Relaxed structures: ZrPdSn

The crystal structure of ZrPdSn was changed from F-43m to P63mc or P63/mmc. The composition was held, and the atoms and the lattice relaxed within each structure's symmetry.

ZrPdSn (F-43m), relaxed in r2SCAN+rVV10 (VASP):
{"group": "F-43m", "cell": {"a": 6.344}, "sites": [["Pd", "4c", 0.25, 0.25, 0.25], ["Sn", "4b", 0, 0, 0.5], ["Zr", "4a", 0, 0, 0]]}

ZrPdSn (F-43m), relaxed in MS1 (VASP):
{"group": "F-43m", "cell": {"a": 6.334}, "sites": [["Pd", "4c", 0.25, 0.25, 0.25], ["Sn", "4b", 0, 0, 0.5], ["Zr", "4a", 0, 0, 0]]}

ZrPdSn (P63mc), relaxed in PBEsol (Quantum ESPRESSO):
{"group": "P6_3mc", "cell": {"a": 4.479, "c": 6.779}, "sites": [["Pd", "2b", "1/3", "2/3", 0.1651], ["Sn", "2b", "1/3", "2/3", 0.7634], ["Zr", "2a", 0, 0, 0.001]]}

ZrPdSn (P63mc), relaxed in r2SCAN+rVV10 (VASP):
{"group": "P6_3mc", "cell": {"a": 4.494, "c": 6.896}, "sites": [["Pd", "2b", "1/3", "2/3", 0.1606], ["Sn", "2b", "1/3", "2/3", 0.7656], ["Zr", "2a", 0, 0, 0.0033]]}

ZrPdSn (P63mc), relaxed in MS1 (VASP):
{"group": "P6_3mc", "cell": {"a": 4.484, "c": 6.874}, "sites": [["Pd", "2b", "1/3", "2/3", 0.1621], ["Sn", "2b", "1/3", "2/3", 0.7646], ["Zr", "2a", 0, 0, 0.0028]]}

ZrPdSn (P63/mmc), relaxed in LDA (GPAW):
{"group": "P6_3/mmc", "cell": {"a": 4.596, "c": 5.98}, "sites": [["Pd", "2c", "1/3", "2/3", 0.25], ["Sn", "2d", "1/3", "2/3", 0.75], ["Zr", "2a", 0, 0, 0]]}

ZrPdSn (P63/mmc), relaxed in r2SCAN+rVV10 (VASP):
{"group": "P6_3/mmc", "cell": {"a": 4.667, "c": 6.083}, "sites": [["Pd", "2c", "1/3", "2/3", 0.25], ["Sn", "2d", "1/3", "2/3", 0.75], ["Zr", "2a", 0, 0, 0]]}

ZrPdSn (P63/mmc), relaxed in MS1 (VASP):
{"group": "P6_3/mmc", "cell": {"a": 4.646, "c": 6.097}, "sites": [["Pd", "2c", "1/3", "2/3", 0.25], ["Sn", "2d", "1/3", "2/3", 0.75], ["Zr", "2a", 0, 0, 0]]}
